Relaxed structures: Ni2Al

In Ni2Al, every Ni atom was replaced by Cu or Ag. Each began in the structure of Ni2Al, and the atoms and the lattice relaxed within its symmetry.

Ni2Al (I4/mmm), relaxed in r2SCAN (our DFT code):
{"group": "I4/mmm", "cell": {"a": 2.796, "c": 8.638}, "sites": [["Al", "2a", 0, 0, 0], ["Ni", "4e", 0, 0, 0.3364]]}

Ni2Al (I4/mmm), relaxed in PBEsol (our DFT code):
{"group": "I4/mmm", "cell": {"a": 2.802, "c": 8.58}, "sites": [["Al", "2a", 0, 0, 0], ["Ni", "4e", 0, 0, 0.3361]]}

Ni2Al (I4/mmm), relaxed in LDA (VASP):
{"group": "I4/mmm", "cell": {"a": 2.787, "c": 8.429}, "sites": [["Al", "2a", 0, 0, 0], ["Ni", "4e", 0, 0, 0.3358]]}

Ni2Al (I4/mmm), relaxed in SOGGA11 (VASP):
{"group": "I4/mmm", "cell": {"a": 2.869, "c": 9.003}, "sites": [["Al", "2a", 0, 0, 0], ["Ni", "4e", 0, 0, 0.3381]]}

Ni2Al (I4/mmm), relaxed in LAK (VASP):
{"group": "I4/mmm", "cell": {"a": 2.821, "c": 8.815}, "sites": [["Al", "2a", 0, 0, 0], ["Ni", "4e", 0, 0, 0.3372]]}

Ni2Al (I4/mmm), relaxed in HSE06 (our DFT code):
{"group": "I4/mmm", "cell": {"a": 2.766, "c": 8.836}, "sites": [["Al", "2a", 0, 0, 0], ["Ni", "4e", 0, 0, 0.3396]]}

Cu2Al (I4/mmm), unstable to distortion according to a learned potential, relaxed in r2SCAN (our DFT code):
{"group": "I4/mmm", "cell": {"a": 3.005, "c": 8.173}, "sites": [["Al", "2a", 0, 0, 0], ["Cu", "4e", 0, 0, 0.3327]]}

Cu2Al (I4/mmm), unstable to distortion according to a learned potential, relaxed in SOGGA11 (VASP):
{"group": "I4/mmm", "cell": {"a": 3.098, "c": 8.395}, "sites": [["Al", "2a", 0, 0, 0], ["Cu", "4e", 0, 0, 0.3335]]}

Cu2Al (I4/mmm), unstable to distortion according to a learned potential, relaxed in LAK (VASP):
{"group": "I4/mmm", "cell": {"a": 3.041, "c": 8.301}, "sites": [["Al", "2a", 0, 0, 0], ["Cu", "4e", 0, 0, 0.3334]]}

Cu2Al (I4/mmm), unstable to distortion according to a learned potential, relaxed in HSE06 (our DFT code):
{"group": "I4/mmm", "cell": {"a": 3.042, "c": 8.212}, "sites": [["Al", "2a", 0, 0, 0], ["Cu", "4e", 0, 0, 0.3331]]}

Ag2Al (I4/mmm), unstable to distortion according to a learned potential, relaxed in r2SCAN (our DFT code):
{"group": "I4/mmm", "cell": {"a": 3.267, "c": 9.185}, "sites": [["Ag", "4e", 0, 0, 0.3415], ["Al", "2a", 0, 0, 0]]}

Ag2Al (I4/mmm), unstable to distortion according to a learned potential, relaxed in PBEsol (our DFT code):
{"group": "I4/mmm", "cell": {"a": 3.258, "c": 9.04}, "sites": [["Ag", "4e", 0, 0, 0.3413], ["Al", "2a", 0, 0, 0]]}

Ag2Al (I4/mmm), unstable to distortion according to a learned potential, relaxed in LDA (VASP):
{"group": "I4/mmm", "cell": {"a": 3.231, "c": 8.923}, "sites": [["Ag", "4e", 0, 0, 0.341], ["Al", "2a", 0, 0, 0]]}

Ag2Al (I4/mmm), unstable to distortion according to a learned potential, relaxed in SOGGA11 (VASP):
{"group": "I4/mmm", "cell": {"a": 3.333, "c": 9.361}, "sites": [["Ag", "4e", 0, 0, 0.3432], ["Al", "2a", 0, 0, 0]]}

Ag2Al (I4/mmm), unstable to distortion according to a learned potential, relaxed in HSE06 (our DFT code):
{"group": "I4/mmm", "cell": {"a": 3.301, "c": 9.147}, "sites": [["Ag", "4e", 0, 0, 0.3414], ["Al", "2a", 0, 0, 0]]}

Cu2Al (I4/mmm), held on the lattice of Ni2Al, relaxed in r2SCAN (our DFT code):
{"group": "I4/mmm", "cell": {"a": 2.796, "c": 8.637}, "sites": [["Al", "2a", 0, 0, 0], ["Cu", "4e", 0, 0, 0.3322]]}

Cu2Al (I4/mmm), held on the lattice of Ni2Al, relaxed in PBEsol (our DFT code):
{"group": "I4/mmm", "cell": {"a": 2.802, "c": 8.579}, "sites": [["Al", "2a", 0, 0, 0], ["Cu", "4e", 0, 0, 0.3322]]}

Cu2Al (I4/mmm), held on the lattice of Ni2Al, relaxed in SOGGA11 (VASP):
{"group": "I4/mmm", "cell": {"a": 2.869, "c": 9.007}, "sites": [["Al", "2a", 0, 0, 0], ["Cu", "4e", 0, 0, 0.3334]]}

Cu2Al (I4/mmm), held on the lattice of Ni2Al, relaxed in LAK (VASP):
{"group": "I4/mmm", "cell": {"a": 2.823, "c": 8.807}, "sites": [["Al", "2a", 0, 0, 0], ["Cu", "4e", 0, 0, 0.3334]]}

Cu2Al (I4/mmm), held on the lattice of Ni2Al, relaxed in HSE06 (our DFT code):
{"group": "I4/mmm", "cell": {"a": 2.765, "c": 8.84}, "sites": [["Al", "2a", 0, 0, 0], ["Cu", "4e", 0, 0, 0.3328]]}
